Relaxed structures: Zn2ZrTiO6

The Ti and Zr atoms of Zn2ZrTiO6 were arranged in different patterns on the sites that they share. All patterns used one cell of 20 atoms with 4 of these sites, and the atoms and the lattice relaxed.

Zn2ZrTiO6 (R-3), R-3 order with 0% unlike pairs, relaxed in PBE (VASP):
{"group": "R-3", "cell": {"a": 5.275, "c": 28.265}, "sites": [["O", "18f", 0.0007, 0.2997, 0.6254], ["O", "18f", 0.0103, 0.6401, 0.5386], ["Ti", "6c", 0, 0, 0.1769], ["Zn", "6c", 0, 0, 0.0714], ["Zn", "6c", 0, 0, 0.432], ["Zr", "6c", 0, 0, 0.3201]]}
